Relaxed structures: Zr6RuRh

In Zr6RuRh, every Zr atom was replaced by Ti or Hf. Each began in the structure of Zr6RuRh, and the atoms and the lattice relaxed within its symmetry.

Zr6RuRh (I4/mmm), relaxed in BLYP (VASP):
{"group": "I4/mmm", "cell": {"a": 4.733, "c": 15.054}, "sites": [["Rh", "2b", 0, 0, 0.5], ["Ru", "2a", 0, 0, 0], ["Zr", "4e", 0, 0, 0.2492], ["Zr", "8g", 0, 0.5, 0.109]]}

Zr6RuRh (I4/mmm), relaxed in MS-PBEl (VASP):
{"group": "I4/mmm", "cell": {"a": 4.652, "c": 14.884}, "sites": [["Rh", "2b", 0, 0, 0.5], ["Ru", "2a", 0, 0, 0], ["Zr", "4e", 0, 0, 0.2492], ["Zr", "8g", 0, 0.5, 0.1087]]}

Zr6RuRh (I4/mmm), relaxed in r2SCAN+SOC (our DFT code):
{"group": "I4/mmm", "cell": {"a": 4.66, "c": 14.849}, "sites": [["Rh", "2b", 0, 0, 0.5], ["Ru", "2a", 0, 0, 0], ["Zr", "4e", 0, 0, 0.2492], ["Zr", "8g", 0, 0.5, 0.1088]]}

Ti6RuRh (I4/mmm), relaxed in PBEsol (our DFT code):
{"group": "I4/mmm", "cell": {"a": 4.293, "c": 13.296}, "sites": [["Rh", "2b", 0, 0, 0.5], ["Ru", "2a", 0, 0, 0], ["Ti", "4e", 0, 0, 0.2488], ["Ti", "8g", 0, 0.5, 0.1155]]}

Ti6RuRh (I4/mmm), relaxed in MS-PBEl (VASP):
{"group": "I4/mmm", "cell": {"a": 4.321, "c": 13.596}, "sites": [["Rh", "2b", 0, 0, 0.5], ["Ru", "2a", 0, 0, 0], ["Ti", "4e", 0, 0, 0.2482], ["Ti", "8g", 0, 0.5, 0.1144]]}

Ti6RuRh (I4/mmm), relaxed in r2SCAN+SOC (our DFT code):
{"group": "I4/mmm", "cell": {"a": 4.324, "c": 13.486}, "sites": [["Rh", "2b", 0, 0, 0.5], ["Ru", "2a", 0, 0, 0], ["Ti", "4e", 0, 0, 0.2486], ["Ti", "8g", 0, 0.5, 0.1145]]}

Ti6RuRh (I4/mmm), relaxed in HSE06 (our DFT code):
{"group": "I4/mmm", "cell": {"a": 4.289, "c": 13.618}, "sites": [["Rh", "2b", 0, 0, 0.5], ["Ru", "2a", 0, 0, 0], ["Ti", "4e", 0, 0, 0.2486], ["Ti", "8g", 0, 0.5, 0.1138]]}

Hf6RuRh (I4/mmm), relaxed in PBEsol (our DFT code):
{"group": "I4/mmm", "cell": {"a": 4.556, "c": 14.602}, "sites": [["Hf", "4e", 0, 0, 0.2492], ["Hf", "8g", 0, 0.5, 0.11], ["Rh", "2b", 0, 0, 0.5], ["Ru", "2a", 0, 0, 0]]}

Hf6RuRh (I4/mmm), relaxed in BLYP (VASP):
{"group": "I4/mmm", "cell": {"a": 4.662, "c": 15.012}, "sites": [["Hf", "4e", 0, 0, 0.2492], ["Hf", "8g", 0, 0.5, 0.1095], ["Rh", "2b", 0, 0, 0.5], ["Ru", "2a", 0, 0, 0]]}

Hf6RuRh (I4/mmm), relaxed in MS-PBEl (VASP):
{"group": "I4/mmm", "cell": {"a": 4.562, "c": 14.748}, "sites": [["Hf", "4e", 0, 0, 0.2491], ["Hf", "8g", 0, 0.5, 0.1098], ["Rh", "2b", 0, 0, 0.5], ["Ru", "2a", 0, 0, 0]]}

Hf6RuRh (I4/mmm), relaxed in r2SCAN+SOC (our DFT code):
{"group": "I4/mmm", "cell": {"a": 4.586, "c": 14.801}, "sites": [["Hf", "4e", 0, 0, 0.249], ["Hf", "8g", 0, 0.5, 0.1094], ["Rh", "2b", 0, 0, 0.5], ["Ru", "2a", 0, 0, 0]]}

Hf6RuRh (I4/mmm), relaxed in HSE06 (our DFT code):
{"group": "I4/mmm", "cell": {"a": 4.579, "c": 15.04}, "sites": [["Hf", "4e", 0, 0, 0.2484], ["Hf", "8g", 0, 0.5, 0.1086], ["Rh", "2b", 0, 0, 0.5], ["Ru", "2a", 0, 0, 0]]}

Ti6RuRh (I4/mmm), held on the lattice of Zr6RuRh, relaxed in r2SCAN (our DFT code):
{"group": "I4/mmm", "cell": {"a": 4.66, "c": 14.852}, "sites": [["Rh", "2b", 0, 0, 0.5], ["Ru", "2a", 0, 0, 0], ["Ti", "4e", 0, 0, 0.2482], ["Ti", "8g", 0, 0.5, 0.1073]]}

Ti6RuRh (I4/mmm), held on the lattice of Zr6RuRh, relaxed in PBEsol (our DFT code):
{"group": "I4/mmm", "cell": {"a": 4.616, "c": 14.603}, "sites": [["Rh", "2b", 0, 0, 0.5], ["Ru", "2a", 0, 0, 0], ["Ti", "4e", 0, 0, 0.2485], ["Ti", "8g", 0, 0.5, 0.1079]]}

Ti6RuRh (I4/mmm), held on the lattice of Zr6RuRh, relaxed in MS-PBEl (VASP):
{"group": "I4/mmm", "cell": {"a": 4.652, "c": 14.883}, "sites": [["Rh", "2b", 0, 0, 0.5], ["Ru", "2a", 0, 0, 0], ["Ti", "4e", 0, 0, 0.2492], ["Ti", "8g", 0, 0.5, 0.1073]]}

Ti6RuRh (I4/mmm), held on the lattice of Zr6RuRh, relaxed in r2SCAN+SOC (our DFT code):
{"group": "I4/mmm", "cell": {"a": 4.66, "c": 14.849}, "sites": [["Rh", "2b", 0, 0, 0.5], ["Ru", "2a", 0, 0, 0], ["Ti", "4e", 0, 0, 0.2482], ["Ti", "8g", 0, 0.5, 0.1073]]}

Ti6RuRh (I4/mmm), held on the lattice of Zr6RuRh, relaxed in HSE06 (our DFT code):
{"group": "I4/mmm", "cell": {"a": 4.63, "c": 14.973}, "sites": [["Rh", "2b", 0, 0, 0.5], ["Ru", "2a", 0, 0, 0], ["Ti", "4e", 0, 0, 0.2473], ["Ti", "8g", 0, 0.5, 0.1077]]}
